Ba3Ca2SnS6 (C2)

This crystal was derived from Ba5SnS6 (C2/m) by replacing 40% of the Ba by Pb in an ordered pattern, then replacing Pb by Ca.

Method
The DFT code relaxed the cell in r2SCAN, with the DFT code's soft PAW datasets, plane waves to 500 eV, Gaussian smearing of 0.02 eV. That geometry also served for the hybrid HSE06. A copy was also relaxed with PBEsol.

Computing times, on virtual CPUs of a shared AMD EPYC server
Method | k-points | One run
r2SCAN | 4×4×4 | 1.9 min on 1 CPU
PBEsol | 4×4×4 | 64 s on 1 CPU
r2SCAN+rVV10+SOC | 4×4×4 | 78 s on 4 CPUs
DD-r2SCANH | 2×2×2 | 84 s on 1 CPU
HSE06 | 2×2×2 | 49 s on 1 CPU
One run is the wall time to compute the 12-atom cell from scratch, at fixed geometry with those k-points, plus any analysis of its bands, orbitals and charges, which differs between methods. One run of DD-r2SCANH leaves out the run for its permittivity. Semilocal runs correct the energies, forces and stresses of HSE06 for a coarse k-mesh, and a single run's time leaves them out.

The formation energy's elemental references include the S8 molecule. The HSE06 k-mesh is coarse, which can put its gap about 0.05 eV off.

Properties
Property | Method and value
Band gap (eV) | r2SCAN gives 2.10, HSE06 gives 2.56, PBEsol gives 1.60
Formation energy (eV/atom) | r2SCAN gives −2.063, PBEsol gives −1.846
Volume per atom (Å³) | r2SCAN gives 28.68, PBEsol gives 27.48
Mean static permittivity | r2SCAN gives 22.3, PBEsol gives 21.3
Bulk modulus (GPa) | PBEsol gives 48
Harmonic-mean electron mass (m_e) | r2SCAN gives 0.495, HSE06 gives 0.478, PBEsol gives 0.467

In r2SCAN the gap is indirect; the valence edge is mainly S p and Sn s; the conduction edge is mainly Ba d and Ca d.

Stability
At 0 K, r2SCAN finds no imaginary vibration at the zone centre.

Structure
The crystal is monoclinic (C2). Its primitive cell in POSCAR format:
Ba3Ca2SnS6
1.0
3.7758 -6.503 0.0371
3.7758 6.503 0.0371
-2.443 0 6.985
S Sn Ba Ca
6 1 3 2
Direct
0.256 0.2576 0.7425
0.7424 0.744 0.2575
0.9594 0.6033 0.757
0.1191 0.4515 0.2626
0.3967 0.0406 0.243
0.5485 0.8809 0.7374
0.4808 0.5192 0.5
0.0022 0.9978 0
0.6658 0.3342 0
0.8286 0.1714 0.5
0.3338 0.6662 0
0.1667 0.8333 0.5